Relaxed structures: LaSb2AlO6

In LaSb2AlO6 at 7.5 GPa, every Sb atom was replaced by As or Bi. Each began in the structure of LaSb2AlO6, and the atoms and the lattice relaxed at 7.5 GPa within its symmetry.

LaAs2AlO6 (R3), at 7.5 GPa, relaxed in PBEsol (VASP):
{"group": "R3", "cell": {"a": 5.621, "c": 13.143}, "sites": [["Al", "3a", 0, 0, 0.7156], ["As", "3a", 0, 0, 0.0277], ["As", "3a", 0, 0, 0.5128], ["La", "3a", 0, 0, 0.2614], ["O", "9b", 0.0181, 0.2544, 0.6044], ["O", "9b", 0.0935, 0.745, 0.7744]]}

LaBi2AlO6 (R3), at 7.5 GPa, relaxed in PBEsol (VASP):
{"group": "R3", "cell": {"a": 5.784, "c": 13.672}, "sites": [["Al", "3a", 0, 0, 0.7165], ["Bi", "3a", 0, 0, 0.4941], ["Bi", "3a", 0, 0, 0.9976], ["La", "3a", 0, 0, 0.2343], ["O", "9b", 0.0131, 0.5979, 0.4488], ["O", "9b", 0.089, 0.4077, 0.2883]]}
